Crystal record: ZrHfMo4N6 (P-3m1)

ZrHfMo4N6 was modelled from ZrTiMo4N6 (P-3m1; itself made from MoN by substitution) by replacing Ti by Hf.

We optimised the atoms and lattice with plane-wave PBEsol in GPAW, keeping the symmetry. For comparison we relaxed it with the machine-learned potential SevenNet-0 and PW91 (VASP).

Computing times, on virtual CPUs of a shared server
Method | k-points | One run
PBEsol (GPAW) | 13×13×2 | 2.8 min on 8 CPUs
PW91 (VASP) | 13×13×2 | not given
r2SCAN+rVV10 (VASP) | 13×13×2 | not given
SevenNet-0 | n/a | under 1 s on 1 CPU
One run is the wall time to compute the 12-atom cell from scratch, at fixed geometry with those k-points, plus any analysis of its bands, orbitals and charges, which differs between methods.

A machine-learned potential finds that this structure, once disturbed, distorts and gains at least 14 meV per atom. The density of states is a broadened average over interpolated bands, and can be 20% or more from the value at the Fermi level itself.

The crystal is trigonal (P-3m1). Its primitive cell in fractional coordinates:
a, b, c = 2.892, 2.892, 17.219 Å; α, β, γ = 90°, 90°, 120°
N 0.6667 0.3333 0.7493
N 0.3333 0.6667 0.9097
N 0.6667 0.3333 0.0903
N 0.3333 0.6667 0.2507
N 0.6667 0.3333 0.4121
N 0.3333 0.6667 0.5879
Hf 0 0 0.5
Zr 0 0 0
Mo 0 0 0.6685
Mo 0 0 0.8307
Mo 0 0 0.1693
Mo 0 0 0.3315

Property | PBEsol | SevenNet-0 | PW91
Formation energy (eV/atom) | −0.880 | −0.757 | −0.738
Volume per atom (Å³) | 10.39 | 10.76 | 10.75
Bulk modulus (GPa) | n/a | 367 | n/a
Density of states within 0.4 eV of E_F (states/eV per atom) | 0.35 | n/a | 0.37

It has no band gap in PBEsol, and the states at the Fermi level are mainly Mo d.

At 0 K, SevenNet-0 finds it unstable, with imaginary vibration in a supercell of 48 atoms (down to 87i cm⁻¹).